Relaxed structures: Zr3Si

In Zr3Si, every Zr atom was replaced by Ti or Nb. Each began in the structure of Zr3Si, and the atoms and the lattice relaxed within its symmetry.

Nb3Si (P42/n), held on the lattice of Zr3Si, relaxed in r2SCAN:
{"group": "P4_2/n", "origin": 2, "cell": {"a": 11.025, "c": 5.444}, "sites": [["Nb", "8g", 0.0359, 0.5662, 0.2292], ["Nb", "8g", 0.1052, 0.2329, 0.0196], ["Nb", "8g", 0.1534, 0.6651, 0.7137], ["Si", "8g", 0.0431, 0.2179, 0.529]]}

Nb3Si (P42/n), held on the lattice of Zr3Si, relaxed in PBEsol:
{"group": "P4_2/n", "origin": 2, "cell": {"a": 10.904, "c": 5.377}, "sites": [["Nb", "8g", 0.0367, 0.5637, 0.2319], ["Nb", "8g", 0.1053, 0.2348, 0.0215], ["Nb", "8g", 0.1541, 0.6656, 0.7149], ["Si", "8g", 0.043, 0.22, 0.5291]]}
